Relaxed structures from a DFT study of Cr on Te's site in TeO2 (P41212)

They can include metastable forms and reference structures, such as a clean host or a free molecule. Learned potentials proposed many of the starting structures, and made any amorphous part.

A periodic cell (CrO64Te31, charge +1, atomic moments summing to 0.9 μB), relaxed in r2SCAN:
96
Lattice="0 9.6885 -7.7035 9.6885 0 -7.7035 -9.6885 0 -7.7035" pbc="T T T"
O -1.342 9.098 -20.686
O 1.031 7.917 -19.756
Te -0.225 9.595 -19.259
Te 4.605 9.559 -19.33
O -1.717 5.945 -18.694
O 4.096 8.437 -17.901
O -0.741 8.479 -17.837
Te 2.556 7.135 -17.364
Te -2.279 7.102 -17.324
O -3.6 5.505 -16.824
O 1.267 5.511 -16.836
O 3.698 6.611 -15.96
O -1.15 6.58 -15.902
Te -4.719 4.97 -15.407
Te 0.171 5.008 -15.394
O -3.081 3.679 -14.914
O 1.839 3.778 -14.877
O -3.11 8.538 -14.912
O 6.561 8.524 -14.916
O -8.544 8.552 -14.875
O 1.768 8.557 -14.902
O 0.741 1.358 -14.081
O -4.184 6.087 -13.989
O 5.54 6.143 -13.991
O 0.684 6.154 -13.99
Te -2.572 2.584 -13.471
Te -2.589 7.41 -13.489
Te 2.317 7.417 -13.507
Te 7.145 7.445 -13.489
Te -7.64 7.47 -13.544
Te 2.425 2.722 -13.434
O -6.111 4.197 -12.995
O -1.255 4.173 -12.965
O 3.662 4.237 -12.951
O -1.214 8.949 -12.976
O 3.594 9.03 -12.971
O -6.264 9.064 -13.019
O -3.699 3.139 -12.081
O 1.216 3.184 -12.072
O 1.216 7.924 -12.055
O 6.007 7.925 -12.055
O -3.748 7.972 -12.121
O 6.01 3.074 -12.01
Te -0.152 4.746 -11.551
Te -4.979 4.791 -11.625
Te -0.096 9.465 -11.555
Te 4.744 9.538 -11.561
Te 4.789 4.712 -11.486
O -1.764 1.22 -11.056
O 3.064 1.205 -11.061
O -6.615 6.015 -11.103
O -1.764 6.011 -11.057
O -6.505 1.22 -11.04
O 3.138 5.995 -11.03
O -5.454 3.666 -10.159
O 9.062 3.429 -10.091
O -0.661 3.598 -10.139
O 4.194 3.583 -10.115
O -0.593 8.35 -10.127
O 4.171 8.438 -10.144
Te -6.967 2.426 -9.676
Te 7.469 2.052 -9.568
Te -2.272 2.319 -9.603
Te 2.549 2.291 -9.611
Te -2.245 7.147 -9.622
Te 2.583 7.119 -9.638
O 6.049 0.621 -9.158
O -3.534 0.685 -9.12
O 1.267 0.689 -9.127
O -3.546 5.541 -9.121
O 1.265 5.53 -9.101
O -8.332 0.741 -9.032
O 8.551 1.149 -8.237
O 3.678 1.736 -8.211
O -5.911 1.839 -8.234
O -1.132 1.772 -8.209
O -1.166 6.562 -8.196
O 3.68 6.609 -8.198
Te 4.961 0.121 -7.687
Te -4.681 0.171 -7.717
Te 0.152 0.153 -7.704
Cr -9.259 0.431 -7.704
Te -4.665 5.026 -7.705
Te 0.119 4.962 -7.722
O -3.081 3.698 -7.152
O 1.732 3.678 -7.196
O -4.178 1.266 -6.274
O 0.688 1.266 -6.279
O 5.529 1.265 -6.306
O 0.619 6.049 -6.25
Te 2.288 2.55 -5.794
Te -2.556 2.557 -5.746
O -1.256 4.099 -5.208
O 1.199 3.064 -4.346
Te -0.132 4.607 -3.782
O -1.772 1.035 -3.356

A periodic cell (CrO32Te15, charge +2), relaxed in r2SCAN:
48
Lattice="-9.6885 0 0 0 -9.6885 0 -4.8443 -4.8443 7.7035" pbc="T T T"
Te -4.698 -9.569 0.036
Cr -9.295 -9.325 0.042
Te -9.554 -4.703 0.016
Te -4.657 -4.673 0.028
O -7.868 -5.957 0.546
O -3.06 -6.029 0.492
O -3.162 -1.179 0.507
O -8.673 -1.157 0.626
O -8.987 -8.329 1.26
O -4.141 -8.436 1.431
O -9.057 -3.632 1.502
O -4.085 -3.608 1.473
Te -2.54 -7.137 1.916
Te -2.554 -2.256 1.937
Te -7.601 -2.236 1.946
Te -7.216 -6.961 1.987
O -5.983 -5.47 2.414
O -6.208 -10.407 2.452
O -10.954 -10.275 2.456
O -10.965 -5.549 2.48
O -3.67 -6.633 3.342
O -3.682 -11.444 3.356
O -8.437 -6.559 3.352
O -8.579 -11.461 3.46
Te -5.045 -9.908 3.88
Te -9.851 -9.725 3.855
Te -9.828 -5.004 3.876
Te -4.852 -5.041 3.893
O -6.595 -3.784 4.314
O -6.598 -8.58 4.406
O -11.451 -8.548 4.409
O -11.398 -3.633 4.407
O -5.537 -11.09 5.288
O -10.29 -10.861 5.326
O -10.36 -6.151 5.267
O -5.406 -6.171 5.267
Te -7.05 -12.501 5.834
Te -11.785 -12.079 5.758
Te -11.962 -7.407 5.828
Te -7.086 -7.421 5.808
O -8.469 -4.231 6.245
O -13.269 -9 6.315
O -8.439 -8.941 6.289
O -13.165 -4.132 6.521
O -5.992 -13.623 7.15
O -10.781 -12.727 7.204
O -6.005 -8.008 7.245
O -10.868 -7.914 7.268

A periodic cell (CrO64Te31, charge +2), relaxed in r2SCAN:
96
Lattice="0 9.6885 -7.7035 9.6885 0 -7.7035 -9.6885 0 -7.7035" pbc="T T T"
O -1.351 9.132 -20.678
O 1.002 7.891 -19.748
Te 4.593 9.559 -19.346
Te -0.249 9.616 -19.233
O -1.714 5.934 -18.686
O 4.088 8.448 -17.909
O -0.761 8.492 -17.824
Te 2.56 7.148 -17.381
Te -2.283 7.089 -17.318
O -3.612 5.492 -16.831
O 1.281 5.502 -16.846
O 3.706 6.615 -15.983
O -1.146 6.572 -15.901
Te -4.73 4.957 -15.407
Te 0.184 5.025 -15.393
O -3.079 3.696 -14.909
O 1.866 3.796 -14.856
O -8.728 8.521 -14.854
O -3.115 8.538 -14.919
O 6.559 8.538 -14.917
O 1.792 8.571 -14.916
O 0.713 1.355 -14.176
O -4.196 6.076 -13.983
O 0.701 6.178 -14
O 5.553 6.163 -13.989
Te -2.575 2.606 -13.463
Te -7.666 7.442 -13.513
Te -2.599 7.404 -13.5
Te 2.346 7.425 -13.532
Te 7.155 7.46 -13.496
Te 2.491 2.787 -13.4
O -6.103 4.22 -13.015
O -1.243 4.174 -12.96
O -1.195 8.928 -12.997
O -6.299 9.045 -13.017
O 3.615 9.036 -12.981
O 3.72 4.238 -12.934
O -3.701 3.17 -12.078
O 1.235 3.201 -12.075
O 1.247 7.932 -12.071
O -3.753 7.975 -12.131
O 6.047 3.065 -11.962
O 6.023 7.926 -12.049
Te -4.966 4.844 -11.672
Te -0.068 9.432 -11.587
Te 4.769 9.534 -11.57
Te -0.153 4.766 -11.541
Te 4.847 4.718 -11.438
O 3.073 1.229 -11.074
O -6.62 6.047 -11.15
O -1.767 6.013 -11.06
O -6.49 1.23 -11.034
O -1.754 1.244 -11.048
O 3.172 5.983 -11.032
O -5.447 3.718 -10.177
O 4.178 8.442 -10.153
O 9.043 3.391 -10.095
O -0.649 3.609 -10.133
O 4.224 3.583 -10.094
O -0.552 8.325 -10.147
Te -6.899 2.49 -9.711
Te 7.452 2.004 -9.586
Te -2.26 2.342 -9.584
Te 2.544 2.293 -9.611
Te 2.607 7.111 -9.649
Te -2.225 7.153 -9.618
O 6.019 0.629 -9.174
O -3.508 0.696 -9.115
O 1.263 0.701 -9.14
O 1.283 5.527 -9.1
O -3.521 5.553 -9.117
O -8.338 0.725 -8.924
O -5.888 1.864 -8.257
O 8.519 0.919 -8.249
O 3.666 1.731 -8.205
O -1.113 1.787 -8.199
O -1.146 6.565 -8.195
O 3.695 6.611 -8.2
Te 4.947 0.129 -7.676
Te -4.662 0.182 -7.721
Te 0.159 0.157 -7.707
Cr -9.302 0.379 -7.696
Te -4.642 5.044 -7.703
Te 0.131 4.951 -7.73
O 1.731 3.666 -7.201
O -3.074 3.702 -7.128
O -4.183 1.276 -6.266
O 0.703 1.259 -6.272
O 5.529 1.28 -6.309
O 0.631 6.023 -6.236
Te 2.292 2.542 -5.797
Te -2.539 2.558 -5.729
O -1.241 4.089 -5.204
O 1.226 3.069 -4.336
Te -0.13 4.591 -3.766
O -1.794 0.995 -3.359

A periodic cell (CrO64Te31, charge +2), relaxed in r2SCAN:
96
Lattice="0 9.6885 -7.7035 9.6885 0 -7.7035 -9.6885 0 -7.7035" pbc="T T T"
O 1.206 7.958 -19.706
Te 4.728 9.551 -19.232
O 4.173 8.402 -17.853
O -0.601 8.298 -17.767
Te -2.334 7.065 -17.336
Te 2.574 7.054 -17.339
O 1.244 5.506 -16.82
O -3.655 5.551 -16.828
O -1.251 6.522 -15.897
O 3.675 6.551 -15.879
O -1.396 1.876 -15.748
Te 0.126 4.968 -15.39
Te -4.755 5.059 -15.363
O 6.327 8.417 -15.113
O 1.763 3.732 -14.864
O -3.069 8.592 -14.911
O 1.636 8.596 -14.907
O 8.943 9.022 -14.852
O -3.177 3.795 -14.842
O -7.811 8.637 -14.802
O 5.586 6.041 -13.975
O -4.2 6.221 -13.982
O 0.617 6.155 -14.007
O 0.789 1.292 -13.946
Te 7.023 7.364 -13.743
Te -2.568 2.525 -13.601
Te -2.559 7.442 -13.505
Te 2.209 7.431 -13.499
Te 2.387 2.678 -13.44
Te -7.368 7.383 -13.365
O -1.198 4.082 -13.004
O -6.043 4.159 -13.008
O 3.61 4.298 -13.004
O 3.603 9 -13.042
O -1.213 9.087 -12.998
O -6.07 8.979 -12.944
O 6.202 8.163 -12.255
O -3.657 3.043 -12.084
O 5.949 3.188 -12.132
O -3.622 8.009 -12.054
O 1.276 3.156 -11.999
O 1.179 7.966 -12.048
Te -4.906 4.614 -11.584
Te 4.742 4.785 -11.575
Te 4.694 9.551 -11.62
Te -0.206 4.719 -11.54
Te 9.506 4.701 -11.544
Te -0.225 9.571 -11.444
O -1.863 5.887 -11.087
Te 0.114 0.042 -10.976
O 3.046 1.171 -11.013
O -6.55 5.922 -11.019
O 3.068 5.94 -11.028
O 7.879 5.942 -11.047
O -1.58 1.07 -10.853
O 4.271 8.296 -10.279
O -5.541 3.455 -10.181
O 9.016 3.536 -10.16
O 4.205 3.577 -10.186
O -0.74 8.242 -10.221
O -0.663 3.549 -10.121
Te -7.098 2.301 -9.695
Te 2.628 2.479 -9.726
Te -2.342 7.11 -9.712
Te 2.581 7.157 -9.676
Te -2.292 2.317 -9.567
Te 7.348 2.308 -9.558
O 0.953 0.598 -9.271
O 5.927 0.74 -9.199
O -3.712 5.432 -9.199
O -3.631 0.735 -9.14
O 1.215 5.618 -9.146
O -6.126 1.679 -8.218
O 3.532 1.81 -8.223
O -1.353 6.476 -8.237
O 3.655 6.652 -8.212
O -1.259 1.779 -8.1
Te 4.842 0.175 -7.774
Te -4.698 0.149 -7.705
Te -4.751 4.933 -7.743
Te 0.154 5.055 -7.696
Te -0.013 0.084 -7.554
Cr -9.076 0.11 -7.398
O -3.101 3.686 -7.259
O 1.785 3.819 -7.176
O 0.67 1.347 -6.383
O 5.503 1.265 -6.378
O -4.206 1.313 -6.317
O 0.647 6.278 -6.347
Te -2.581 2.602 -5.798
Te 2.289 2.612 -5.824
O -1.273 4.19 -5.307
O 1.2 3.13 -4.378
O 3.001 1.01 -3.283
O -1.787 1.08 -3.236
O 0.919 0.579 -1.237

A periodic cell (CrO64Te31, charge -1, atomic moments summing to 2.7 μB), relaxed in r2SCAN:
96
Lattice="0 9.6885 -7.7035 9.6885 0 -7.7035 -9.6885 0 -7.7035" pbc="T T T"
O -1.203 9.074 -20.829
O 1.117 7.946 -19.759
Te 4.661 9.549 -19.286
Te -0.147 9.563 -19.33
O -1.746 5.955 -18.722
O -0.739 8.441 -17.93
O 4.137 8.414 -17.874
Te -2.281 7.123 -17.343
Te 2.552 7.114 -17.338
O -3.579 5.518 -16.805
O 1.263 5.511 -16.807
O -1.143 6.623 -15.932
O 3.684 6.597 -15.921
Cr 0.267 0.298 -15.356
Te -4.7 4.989 -15.399
Te 0.142 4.982 -15.392
Te 4.987 4.993 -15.398
O -3.088 3.682 -14.894
O 1.715 3.699 -14.886
O -8.187 8.537 -14.894
O -3.072 8.549 -14.887
O 1.737 8.531 -14.87
O 6.585 8.529 -14.948
O -4.173 6.12 -13.998
O 0.665 6.119 -13.981
O 5.547 6.136 -14.005
O 0.691 1.341 -13.904
Te -2.551 2.547 -13.485
Te 2.208 2.511 -13.486
Te -2.565 7.415 -13.476
Te 2.276 7.399 -13.465
Te 7.149 7.438 -13.517
Te -7.508 7.457 -13.538
O -1.238 4.148 -12.964
O -6.12 4.152 -12.966
O 3.608 4.224 -12.986
O -6.169 9.047 -13.001
O 3.594 8.998 -12.977
O -1.246 8.973 -12.914
O -3.681 3.096 -12.084
O 5.99 3.076 -12.052
O -3.716 7.957 -12.086
O 6.068 8.008 -12.09
O 1.203 3.145 -12.007
O 1.177 7.926 -12.028
Te 4.701 4.699 -11.559
Te 4.687 9.566 -11.553
Te -4.996 4.69 -11.534
Te -0.13 4.7 -11.545
Te 9.543 4.657 -11.514
Te -0.14 9.531 -11.489
O -1.774 1.174 -11.091
O 3.067 1.15 -11.04
O -6.615 5.989 -11.047
O -1.741 6.014 -11.031
O 3.086 5.995 -11.021
O 4.176 8.412 -10.156
O 9.052 3.512 -10.096
O -5.487 3.573 -10.135
O -0.681 3.579 -10.134
O 4.151 3.565 -10.143
O -0.645 8.416 -10.049
Te -2.292 2.276 -9.651
Te -7.217 2.186 -9.603
Te 7.445 2.18 -9.555
Te 2.557 2.288 -9.628
Te -2.277 7.133 -9.614
Te 2.551 7.136 -9.625
O 6.042 0.651 -9.163
O -8.422 0.714 -9.142
O -3.592 0.675 -9.131
O 1.265 0.662 -9.111
O -3.577 5.529 -9.108
O 1.242 5.536 -9.095
O 8.488 1.503 -8.167
O -6.022 1.699 -8.209
O -1.171 1.728 -8.239
O 3.675 1.742 -8.207
O -1.185 6.576 -8.178
O 3.669 6.601 -8.205
Te -4.714 0.144 -7.712
Te 0.138 0.141 -7.701
Te 4.963 0.128 -7.708
Te 0.119 4.974 -7.691
O -3.095 3.691 -7.177
O 1.738 3.689 -7.185
O -4.183 1.267 -6.3
O 0.657 1.273 -6.294
O 5.526 1.254 -6.309
O 0.634 6.069 -6.248
Te -2.578 2.555 -5.765
Te 2.283 2.565 -5.772
O -1.272 4.129 -5.228
O 1.15 3.068 -4.354
O 3.082 1.134 -3.359
O -1.748 1.102 -3.322

A periodic cell (CrO32Te15, charge +1, atomic moments summing to 0.9 μB), relaxed in r2SCAN:
48
Lattice="-9.6885 0 0 0 -9.6885 0 -4.8443 -4.8443 7.7035" pbc="T T T"
Te -9.565 -4.685 0.038
Te -4.724 -4.681 0.024
Cr -9.323 -9.306 0.117
O -3.168 -1.135 0.448
O -3.131 -5.965 0.454
O -7.897 -5.915 0.517
O -8.49 -1.171 0.8
O -4.14 -8.406 1.368
O -8.988 -8.274 1.446
O -4.17 -3.551 1.425
O -9.035 -3.624 1.528
Te -2.571 -7.118 1.835
Te -7.363 -7.047 1.935
Te -7.469 -2.293 1.899
Te -2.613 -2.225 1.882
O -6.218 -10.293 2.35
O -10.97 -5.523 2.403
O -5.995 -5.508 2.397
O -10.935 -10.338 2.468
O -3.748 -11.364 3.279
O -3.642 -6.632 3.307
O -8.458 -6.503 3.369
O -8.309 -11.63 3.665
Te -5.083 -9.818 3.786
Te -9.87 -4.999 3.841
Te -9.979 -9.683 3.926
Te -4.912 -5.07 3.877
O -6.615 -3.859 4.319
O -11.526 -8.556 4.4
O -6.686 -8.596 4.404
O -11.482 -3.68 4.397
O -5.66 -11.062 5.108
O -5.432 -6.262 5.226
O -10.412 -6.183 5.208
O -10.378 -10.924 5.29
Te -7.333 -12.226 5.384
Te -11.966 -12.212 5.796
Te -12.047 -7.356 5.805
Te -7.112 -7.391 5.794
O -8.548 -4.133 6.14
O -13.343 -8.957 6.296
O -8.545 -8.925 6.267
O -13.138 -4.164 6.491
O -10.812 -12.674 7.22
O -5.952 -13.723 7.328
O -6.07 -7.999 7.256
O -10.979 -7.866 7.253
Te -9.575 -14.338 7.643

A periodic cell (CrO32Te15, charge +2), relaxed in HSE06:
48
Lattice="-9.6885 0 0 0 -9.6885 0 -4.8443 -4.8443 7.7035" pbc="T T T"
Te -9.431 -4.717 0.038
O -9.744 -0.939 0.127
O -2.973 -6.183 0.409
O -7.813 -6.043 0.486
O -3.108 -1.23 0.484
O -8.885 -8.516 1.235
O -4.068 -8.51 1.419
O -3.996 -3.727 1.429
O -8.896 -3.617 1.457
Te -2.474 -7.217 1.873
Te -7.253 -7.072 1.931
Te -2.508 -2.268 1.935
O -6.047 -5.502 2.403
Te -7.252 -2.582 2.429
O -10.989 -5.601 2.487
O -6.15 -10.585 2.58
O -11.088 -10.321 2.571
O -3.711 -11.552 3.323
O -8.483 -6.651 3.266
O -3.673 -6.702 3.267
O -8.598 -11.5 3.421
Te -9.855 -9.794 3.838
Te -4.775 -5.18 3.768
Te -9.819 -5.069 3.849
Te -4.95 -9.951 3.904
O -6.704 -3.472 4.144
O -6.511 -8.612 4.341
O -11.361 -8.51 4.426
O -11.315 -3.668 4.36
O -5.501 -6.143 5.146
O -5.484 -11.027 5.349
O -10.305 -10.895 5.317
O -10.312 -6.143 5.293
Te -11.769 -12.19 5.749
Te -7.171 -12.203 5.813
Te -7.032 -7.513 5.765
Te -11.885 -7.463 5.878
O -8.399 -9.031 6.227
O -8.339 -4.147 6.24
O -13.164 -9.022 6.312
O -13.149 -4.254 6.388
O -5.966 -13.038 7.019
O -10.741 -12.808 7.174
O -5.964 -8.147 7.156
O -10.752 -7.981 7.277
Cr -14.276 -13.996 7.546
Te -9.429 -14.422 7.674
Te -9.473 -9.545 7.673

A periodic cell (CrO32Te15, charge +1, net moment 1 μB), relaxed in HSE06:
48
Lattice="-9.6885 0 0 0 -9.6885 0 -4.8443 -4.8443 7.7035" pbc="T T T"
Te -4.677 -9.542 0.014
Cr -9.246 -9.246 0
Te -4.656 -4.656 0
O -3.077 -6.017 0.488
O -7.882 -5.929 0.523
O -3.164 -1.17 0.491
O -8.564 -1.121 0.543
O -8.955 -8.34 1.309
O -4.116 -8.426 1.403
O -4.096 -3.59 1.427
O -9.06 -3.602 1.458
Te -2.559 -7.108 1.915
Te -7.635 -2.178 1.863
Te -2.576 -2.238 1.92
Te -7.267 -6.956 1.952
O -6.208 -10.364 2.432
O -6.022 -5.463 2.417
O -11.006 -10.294 2.457
O -10.958 -5.528 2.462
O -3.717 -11.441 3.315
O -3.683 -6.596 3.319
O -8.459 -6.533 3.324
O -8.611 -11.416 3.372
Te -9.868 -9.757 3.82
Te -5.058 -9.901 3.852
Te -9.832 -4.987 3.852
Te -4.913 -5.023 3.886
O -6.572 -3.765 4.333
O -6.596 -8.561 4.39
O -11.442 -8.525 4.386
O -11.378 -3.615 4.38
O -5.451 -6.159 5.248
O -10.372 -6.113 5.243
O -5.519 -11.051 5.272
O -10.309 -10.866 5.288
Te -7.023 -12.477 5.842
Te -11.801 -12.112 5.753
Te -11.953 -7.401 5.79
Te -7.083 -7.419 5.785
O -8.447 -4.215 6.247
O -13.271 -8.958 6.302
O -8.435 -8.939 6.277
O -13.184 -4.112 6.394
O -5.965 -13.405 7.161
O -10.775 -12.727 7.183
O -6.015 -8.008 7.214
O -10.861 -7.922 7.216
Te -14.386 -9.521 7.69

A periodic cell (CrO32Te15, net moment 2 μB), relaxed in HSE06:
48
Lattice="-9.6885 0 0 0 -9.6885 0 -4.8443 -4.8443 7.7035" pbc="T T T"
Te -4.702 -9.538 0.007
Cr -9.299 -9.258 0.091
O -3.083 -6.036 0.487
O -7.911 -5.936 0.539
O -3.14 -1.168 0.477
O -8.298 -1.105 0.491
O -4.134 -8.436 1.406
O -8.943 -8.324 1.399
O -9.053 -3.574 1.432
O -4.103 -3.592 1.398
Te -2.572 -7.125 1.921
Te -7.572 -2.183 1.854
Te -2.563 -2.233 1.904
Te -7.308 -6.985 1.966
O -10.96 -10.321 2.401
O -6.175 -10.35 2.429
O -10.936 -5.551 2.449
O -6.029 -5.469 2.431
O -3.711 -11.428 3.294
O -3.682 -6.594 3.324
O -8.575 -11.427 3.354
O -8.444 -6.507 3.365
Te -9.866 -9.831 3.85
Te -5.035 -9.889 3.852
Te -9.856 -4.97 3.864
Te -4.945 -5.002 3.907
O -6.577 -3.772 4.349
O -6.592 -8.562 4.393
O -11.459 -8.533 4.362
O -11.44 -3.682 4.367
O -10.37 -6.121 5.247
O -5.503 -11.037 5.263
O -10.355 -10.925 5.262
O -5.474 -6.163 5.261
Te -7.037 -12.442 5.84
Te -11.979 -12.282 5.801
Te -11.966 -7.418 5.769
Te -7.095 -7.419 5.782
O -13.291 -8.964 6.292
O -8.432 -8.963 6.277
O -8.474 -4.186 6.252
O -13.235 -4.076 6.309
O -6.003 -13.266 7.184
O -10.833 -12.794 7.205
O -6.024 -7.993 7.214
O -10.873 -7.949 7.196
Te -14.385 -9.516 7.698
Te -9.514 -9.517 7.691

A periodic cell (CrO32Te15, charge -1, net moment 3 μB), relaxed in HSE06:
48
Lattice="-9.6885 0 0 0 -9.6885 0 -4.8443 -4.8443 7.7035" pbc="T T T"
Cr -9.349 -9.342 0.008
Te -9.533 -4.699 0.006
Te -4.676 -4.674 0.002
O -7.982 -5.996 0.524
O -3.105 -6.021 0.514
O -3.109 -1.153 0.483
O -8.157 -1.136 0.494
O -4.142 -8.43 1.402
O -9.012 -3.599 1.427
O -4.12 -3.565 1.395
O -8.957 -8.368 1.489
Te -7.484 -7.16 1.928
Te -2.571 -7.131 1.93
Te -7.51 -2.201 1.859
Te -2.549 -2.231 1.906
O -10.948 -10.335 2.391
O -6.145 -10.336 2.446
O -10.92 -5.552 2.434
O -6.065 -5.498 2.451
O -8.566 -11.427 3.332
O -3.694 -11.41 3.294
O -3.665 -6.596 3.34
O -8.489 -6.553 3.395
Te -9.833 -9.846 3.835
Te -5.009 -9.855 3.856
Te -9.836 -4.992 3.855
Te -4.998 -4.992 3.873
O -11.412 -3.666 4.316
O -6.575 -8.556 4.413
O -11.445 -8.519 4.363
O -6.585 -3.734 4.378
O -10.346 -10.924 5.244
O -5.485 -11.003 5.257
O -10.39 -6.089 5.268
O -5.49 -6.124 5.299
Te -7.049 -12.359 5.844
Te -12.015 -12.333 5.774
Te -11.975 -7.42 5.769
Te -7.08 -7.398 5.793
O -13.237 -4.105 6.219
O -13.286 -8.982 6.297
O -8.42 -8.963 6.306
O -8.458 -4.163 6.272
O -5.999 -13.01 7.22
O -10.857 -12.834 7.183
O -10.875 -7.953 7.192
O -6.007 -7.956 7.222
Te -9.546 -14.375 7.701

A periodic cell (CrO32Te15, charge -2, net moment 4 μB), relaxed in HSE06:
48
Lattice="-9.6885 0 0 0 -9.6885 0 -4.8443 -4.8443 7.7035" pbc="T T T"
Cr -9.275 -9.267 0.004
Te -9.544 -4.713 0.009
Te -4.681 -4.678 0.003
O -3.094 -6.012 0.521
O -8.036 -1.117 0.489
O -3.071 -1.114 0.52
O -8.133 -6.102 0.582
O -4.18 -8.399 1.38
O -8.99 -3.596 1.405
O -4.117 -3.555 1.378
O -9.082 -8.408 1.795
Te -2.548 -7.152 1.91
Te -7.471 -2.205 1.859
Te -2.521 -2.212 1.929
Te -7.599 -7.252 2
O -6.131 -10.317 2.447
O -10.842 -5.598 2.412
O -6.075 -5.497 2.401
O -11.011 -10.356 2.521
O -8.564 -11.425 3.307
O -3.727 -11.428 3.291
O -3.62 -6.586 3.317
O -8.429 -6.503 3.522
Te -4.997 -9.837 3.849
Te -5.003 -4.976 3.808
Te -9.818 -9.85 3.9
Te -9.815 -4.97 3.851
O -11.362 -3.591 4.181
O -6.596 -8.575 4.409
O -11.433 -8.475 4.39
O -6.578 -3.728 4.404
O -5.477 -10.977 5.247
O -5.507 -6.179 5.178
O -10.341 -10.928 5.301
O -10.442 -6.003 5.283
Te -12.103 -12.445 5.705
Te -7.048 -12.311 5.841
Te -12.001 -7.397 5.793
Te -7.057 -7.367 5.776
O -13.264 -4.237 5.914
O -13.242 -9.024 6.327
O -8.405 -8.958 6.329
O -8.438 -4.142 6.305
O -10.952 -12.985 7.119
O -5.962 -12.864 7.219
O -10.861 -7.933 7.186
O -5.96 -7.924 7.182
Te -9.555 -14.393 7.698

A periodic cell (CrO32Te15, charge +2), relaxed in DD-RSH-CAM:
48
Lattice="-9.6885 0 0 0 -9.6885 0 -4.8443 -4.8443 7.7035" pbc="T T T"
Te -9.4 -4.702 0.042
O -0.09 -0.874 0.12
O -2.972 -6.145 0.451
O -7.8 -6.012 0.513
O -3.132 -1.204 0.517
O -8.923 -8.459 1.201
O -4.043 -8.472 1.379
O -3.999 -3.707 1.411
O -8.886 -3.622 1.447
Te -2.48 -7.195 1.874
Te -7.274 -7.048 1.938
Te -2.546 -2.255 1.935
O -6.054 -5.538 2.437
Te -7.275 -2.573 2.438
O -11.015 -5.617 2.526
O -6.182 -10.602 2.627
O -11.129 -10.346 2.596
O -3.683 -6.705 3.248
O -8.503 -6.63 3.243
O -3.744 -11.546 3.301
O -8.634 -11.481 3.364
Te -9.888 -9.817 3.823
Te -4.787 -5.232 3.775
Te -4.971 -9.978 3.913
Te -9.838 -5.09 3.854
O -6.749 -3.442 4.132
O -6.497 -8.645 4.378
O -11.304 -3.696 4.392
O -11.345 -8.543 4.45
O -5.504 -6.189 5.132
O -5.498 -11.05 5.331
O -10.302 -10.921 5.282
O -10.317 -6.172 5.267
Te -11.733 -12.201 5.744
Te -7.157 -12.214 5.793
Te -7.006 -7.55 5.782
Te -11.849 -7.492 5.881
O -8.345 -9.046 6.268
O -8.317 -4.131 6.257
O -13.122 -9.016 6.35
O -13.154 -4.23 6.407
O -5.964 -13.027 6.978
O -10.705 -12.802 7.146
O -5.91 -8.147 7.139
O -10.699 -8.01 7.235
Cr -14.285 -13.956 7.532
Te -9.404 -14.392 7.668
Te -9.439 -9.54 7.678

A periodic cell (CrO32Te15, charge +1, net moment 1 μB), relaxed in DD-RSH-CAM:
48
Lattice="-9.6885 0 0 0 -9.6885 0 -4.8443 -4.8443 7.7035" pbc="T T T"
Te -4.655 -9.514 0.019
Cr -9.217 -9.216 0
Te -4.635 -4.635 0
O -3.091 -5.96 0.533
O -3.186 -1.138 0.522
O -7.868 -5.88 0.56
O -8.601 -1.098 0.579
O -8.964 -8.296 1.283
O -4.093 -8.386 1.368
O -9.07 -3.581 1.435
O -4.106 -3.555 1.4
Te -2.577 -7.069 1.915
Te -7.682 -2.158 1.85
Te -2.621 -2.224 1.917
Te -7.274 -6.913 1.963
O -6.248 -10.386 2.459
O -11.057 -10.309 2.487
O -10.974 -5.531 2.491
O -6.033 -5.472 2.453
O -8.661 -11.407 3.331
O -3.757 -11.44 3.289
O -3.697 -6.576 3.299
O -8.471 -6.506 3.305
Te -9.896 -9.775 3.797
Te -5.1 -9.944 3.852
Te -4.931 -5.05 3.908
Te -9.844 -4.999 3.852
O -6.595 -8.601 4.415
O -11.422 -8.541 4.405
O -6.563 -3.816 4.373
O -11.35 -3.627 4.399
O -5.542 -11.091 5.245
O -5.465 -6.212 5.218
O -10.376 -6.129 5.213
O -10.318 -10.877 5.252
Te -11.759 -12.118 5.742
Te -7.068 -7.465 5.787
Te -11.914 -7.421 5.79
Te -7.002 -12.525 5.854
O -8.4 -8.95 6.304
O -13.231 -8.936 6.337
O -8.426 -4.224 6.27
O -13.141 -4.12 6.42
O -5.943 -13.443 7.126
O -10.726 -12.713 7.144
O -5.983 -8.031 7.183
O -10.805 -7.936 7.172
Te -14.359 -9.499 7.686

A periodic cell (CrO32Te15, net moment 2 μB), relaxed in DD-RSH-CAM:
48
Lattice="-9.6885 0 0 0 -9.6885 0 -4.8443 -4.8443 7.7035" pbc="T T T"
Te -4.687 -9.519 0.013
Cr -9.262 -9.222 0.078
O -3.108 -5.991 0.533
O -8.374 -1.088 0.525
O -3.151 -1.139 0.512
O -7.898 -5.873 0.575
O -4.116 -8.404 1.371
O -8.93 -8.26 1.359
O -4.112 -3.558 1.369
O -9.067 -3.546 1.405
Te -7.611 -2.167 1.842
Te -2.587 -7.092 1.924
Te -2.595 -2.219 1.907
Te -7.327 -6.948 1.966
O -11.003 -10.336 2.434
O -6.214 -10.376 2.459
O -10.96 -5.553 2.476
O -6.047 -5.474 2.467
O -8.62 -11.416 3.309
O -3.745 -11.427 3.268
O -3.7 -6.58 3.302
O -8.464 -6.489 3.339
Te -9.889 -9.838 3.835
Te -5.073 -9.933 3.855
Te -9.879 -4.99 3.865
Te -4.96 -5.033 3.911
O -6.588 -8.604 4.423
O -11.447 -8.546 4.384
O -6.569 -3.817 4.395
O -11.41 -3.696 4.391
O -5.523 -11.086 5.233
O -10.349 -10.933 5.224
O -5.489 -6.203 5.23
O -10.377 -6.139 5.221
Te -11.937 -12.297 5.8
Te -7.082 -7.461 5.781
Te -11.939 -7.431 5.766
Te -7.021 -12.488 5.857
O -8.403 -8.967 6.308
O -13.262 -8.944 6.325
O -8.442 -4.205 6.283
O -13.154 -4.051 6.338
O -5.966 -13.301 7.157
O -10.773 -12.789 7.165
O -10.831 -7.967 7.151
O -5.998 -8.011 7.181
Te -14.365 -9.502 7.696
Te -9.5 -9.498 7.694
